Computed properties of Zr6MoWN12 (Cm)

Zr6MoWN12 was built from Zr3WN6 (Cmc21) by replacing 50% of the W by Mo in an ordered pattern.

We optimised the atoms and lattice with plane-wave HSE06 in VASP, keeping the symmetry. For comparison we relaxed it with r2SCAN (VASP) and the machine-learned potential PET-OMat-S.

Computing times, on virtual CPUs of a shared Intel Xeon server
Method | k-points | One run
HSE06 (VASP) | 2×2×3 | 13 min on 16 CPUs
r2SCAN (VASP) | 3×3×4 | 4.9 min on 2 CPUs
SCAN+rVV10 (VASP) | 3×3×4 | 5.8 min on 2 CPUs
PET-OMat-S | n/a | under 1 s on 1 CPU
One run is the wall time to compute the 20-atom cell from scratch, at fixed geometry with those k-points, plus any analysis of its bands, orbitals and charges, which differs between methods. Semilocal runs correct the energies, forces and stresses of HSE06 (VASP) for a coarse k-mesh, and a single run's time leaves them out.

Spin-orbit coupling is left out of the properties listed below, though the crystal holds W. The HSE06 k-mesh is coarse, which can put its gap about 0.1 eV off.

The crystal is monoclinic (Cm). Its primitive cell in extended XYZ format, in Å:
20
Lattice="4.2767 -5.4492 -0.0066 4.2767 5.4492 0.0066 0 0.0064 5.2958" pbc="T T T"
N 4.277 -2.308 3.883
N 4.277 2.315 1.213
N 4.277 -0.473 1.185
N 4.277 0.474 3.83
N 1.383 0.204 4.126
N 7.172 -0.198 1.48
N 7.17 0.204 4.126
N 1.382 -0.198 1.48
N 5.663 -2.939 1.349
N 2.88 2.947 4.002
N 2.891 -2.939 1.349
N 5.674 2.947 4.002
Zr 4.277 -4.408 2.649
Zr 4.277 4.413 0.012
Zr 5.942 -1.039 2.939
Zr 2.604 1.043 0.289
Zr 2.611 -1.039 2.939
Zr 5.949 1.043 0.289
Mo 4.277 -2.189 0.451
W 4.277 2.195 3.093

At 0 K, PET-OMat-S finds no imaginary vibration in a supercell of 40 atoms.

Property | Method and value
Band gap (eV) | HSE06 gives 2.58, r2SCAN gives 1.89
Formation energy (eV/atom) | HSE06 gives −1.303, r2SCAN gives −1.448, PET-OMat-S gives −1.263
Volume per atom (Å³) | HSE06 gives 12.34, r2SCAN gives 12.48, PET-OMat-S gives 12.59
Bulk modulus (GPa) | PET-OMat-S gives 170

In HSE06 the gap is indirect.